Relaxed structures: BaPb2Zr3O9

A uniaxial stress strained BaPb2Zr3O9 along [100]. Positive strain is tensile. Indices refer to the conventional cell of the ordered crystal (Amm2). The atoms and the rest of the lattice relaxed, so that the only stress is the imposed one.

BaPb2Zr3O9 (Amm2), +1% uniaxial strain along [100], relaxed in PBEsol (VASP):
{"group": "Amm2", "cell": {"a": 12.569, "b": 5.867, "c": 5.954}, "sites": [["Ba", "2a", 0, 0, 0.0146], ["O", "2a", 0, 0, 0.5263], ["O", "4c", 0.3347, 0, 0.5535], ["O", "4e", 0.5, 0.232, 0.796], ["O", "8f", 0.1662, 0.2403, 0.7863], ["Pb", "4c", 0.3351, 0, 0.9491], ["Zr", "2b", 0.5, 0, 0.5084], ["Zr", "4c", 0.1672, 0, 0.5146]]}

BaPb2Zr3O9 (Amm2), +2% uniaxial strain along [100], relaxed in PBEsol (VASP):
{"group": "Amm2", "cell": {"a": 12.693, "b": 5.853, "c": 5.941}, "sites": [["Ba", "2a", 0, 0, 0.015], ["O", "2a", 0, 0, 0.5252], ["O", "4c", 0.3346, 0, 0.552], ["O", "4e", 0.5, 0.2318, 0.7966], ["O", "8f", 0.166, 0.2401, 0.7867], ["Pb", "4c", 0.3351, 0, 0.9481], ["Zr", "2b", 0.5, 0, 0.5099], ["Zr", "4c", 0.167, 0, 0.5155]]}

BaPb2Zr3O9 (Amm2), +3% uniaxial strain along [100], relaxed in PBEsol (VASP):
{"group": "Amm2", "cell": {"a": 12.818, "b": 5.839, "c": 5.93}, "sites": [["Ba", "2a", 0, 0, 0.0152], ["O", "2a", 0, 0, 0.5245], ["O", "4c", 0.3345, 0, 0.5508], ["O", "4e", 0.5, 0.2316, 0.7972], ["O", "8f", 0.1657, 0.2399, 0.7869], ["Pb", "4c", 0.335, 0, 0.9471], ["Zr", "2b", 0.5, 0, 0.5111], ["Zr", "4c", 0.1668, 0, 0.5161]]}

BaPb2Zr3O9 (Amm2), +3% uniaxial strain along [100], other dimensions held, relaxed in PBEsol (VASP):
{"group": "Amm2", "cell": {"a": 12.818, "b": 5.881, "c": 5.968}, "sites": [["Ba", "2a", 0, 0, 0.0143], ["O", "2a", 0, 0, 0.5255], ["O", "4c", 0.3346, 0, 0.5517], ["O", "4e", 0.5, 0.2321, 0.7979], ["O", "8f", 0.1656, 0.2403, 0.7876], ["Pb", "4c", 0.3352, 0, 0.9445], ["Zr", "2b", 0.5, 0, 0.5105], ["Zr", "4c", 0.1666, 0, 0.5159]]}
